Computed properties of Sr2TiMnO6 (P4/mmm)

The starting structure is that of SrTiO3 (Pm-3m), with half of the Ti replaced by Mn in one ordered arrangement.

How was it computed?
Structure relaxed by PBEsol in the program Quantum ESPRESSO. Relaxed separately: the machine-learned potential PET-OMat-S.

Computing times, on virtual CPUs of a shared server
Method | k-points | One run
PBEsol (Quantum ESPRESSO) | 9×9×5 | 2 min on 8 CPUs
PET-OMat-S | n/a | under 1 s on 1 CPU
One run is the wall time to compute the 10-atom cell from scratch, at fixed geometry with those k-points, plus any analysis of its bands, orbitals and charges, which differs between methods.

PBEsol often misses the gap of magnetic compounds like this one. The formation energy's elemental references include antiferromagnetic fcc Mn. Bulk Sr2TiMnO6 was computed with parallel spins. At its relaxed geometry under PBEsol, one antiparallel start ends about 110 meV per magnetic atom lower, so the moment, gap and stability given are not the ground state's.

Where are the atoms?
data_Sr2TiMnO6
_symmetry_space_group_name_H-M 'P4/mmm'
_symmetry_Int_Tables_number 123
_cell_length_a 3.849
_cell_length_b 3.849
_cell_length_c 7.635
_cell_angle_alpha 90
_cell_angle_beta 90
_cell_angle_gamma 90
loop_
_atom_site_label
_atom_site_fract_x
_atom_site_fract_y
_atom_site_fract_z
O1 0 0.5 0
O2 0.5 0.5 0.244
O3 0 0.5 0.5
Ti1 0.5 0.5 0.5
Mn1 0.5 0.5 0
Sr1 0 0 0.2434

What is known of its stability?
At 0 K, PET-OMat-S finds it unstable, with imaginary vibration at the zone centre (down to 32i cm⁻¹).

What does the calculation predict?
Formation energy (eV/atom): PBEsol gives −2.823
Spin moment per atom (μB): PBEsol gives 0.30
Volume per atom (Å³): PBEsol gives 11.31, PET-OMat-S gives 11.95
Bulk modulus (GPa): PET-OMat-S gives 146

It has no band gap in PBEsol, and the states at the Fermi level are mainly Mn d and O p.

What has been measured?
A sample of this composition has been made, with a cell that fits Pm-3m (Lebeda et al., 2025).